Relaxed structures: GeBi2Te4

In GeBi2Te4, one Ge atom in 4 was replaced by Ag or Au. All runs used one cell of 28 atoms, in which the atoms and the lattice relaxed.

Ag substituting for Ge in GeBi2Te4 (R-3m), 1 in 4, relaxed in r2SCAN+rVV10:
{"group": "R-3m", "cell": {"a": 8.649, "c": 41.374}, "sites": [["Ag", "3a", 0, 0, 0], ["Bi", "6c", 0, 0, 0.4207], ["Bi", "18h", 0.0002, 0.5001, 0.4238], ["Ge", "9e", 0, 0.5, 0], ["Te", "6c", 0, 0, 0.1329], ["Te", "6c", 0, 0, 0.2934], ["Te", "18h", 0.0005, 0.5002, 0.2938], ["Te", "18h", 0.0018, 0.5009, 0.1321]]}

Ag substituting for Ge in GeBi2Te4 (R-3m), 1 in 4, relaxed in rVV10:
{"group": "R-3m", "cell": {"a": 8.848, "c": 41.483}, "sites": [["Ag", "3a", 0, 0, 0], ["Bi", "6c", 0, 0, 0.422], ["Bi", "18h", 0, 0.5, 0.4252], ["Ge", "9e", 0, 0.5, 0], ["Te", "6c", 0, 0, 0.1348], ["Te", "6c", 0, 0, 0.2924], ["Te", "18h", 0.0013, 0.5006, 0.7069], ["Te", "18h", 0.0024, 0.5012, 0.1338]]}

Au substituting for Ge in GeBi2Te4 (R-3m), 1 in 4, relaxed in r2SCAN+rVV10:
{"group": "R-3m", "cell": {"a": 8.643, "c": 41.375}, "sites": [["Au", "3a", 0, 0, 0], ["Bi", "6c", 0, 0, 0.4203], ["Bi", "18h", 0.0004, 0.5002, 0.4237], ["Ge", "9e", 0, 0.5, 0], ["Te", "6c", 0, 0, 0.1329], ["Te", "6c", 0, 0, 0.2934], ["Te", "18h", 0.0026, 0.5013, 0.1318], ["Te", "18h", 0.0035, 0.5018, 0.7057]]}

Au substituting for Ge in GeBi2Te4 (R-3m), 1 in 4, relaxed in rVV10:
{"group": "R-3m", "cell": {"a": 8.849, "c": 41.397}, "sites": [["Au", "3a", 0, 0, 0], ["Bi", "6c", 0, 0, 0.4217], ["Bi", "18h", 0.0004, 0.5002, 0.4253], ["Ge", "9e", 0, 0.5, 0], ["Te", "6c", 0, 0, 0.135], ["Te", "6c", 0, 0, 0.2924], ["Te", "18h", 0.0029, 0.5014, 0.1339], ["Te", "18h", 0.0046, 0.5023, 0.7066]]}
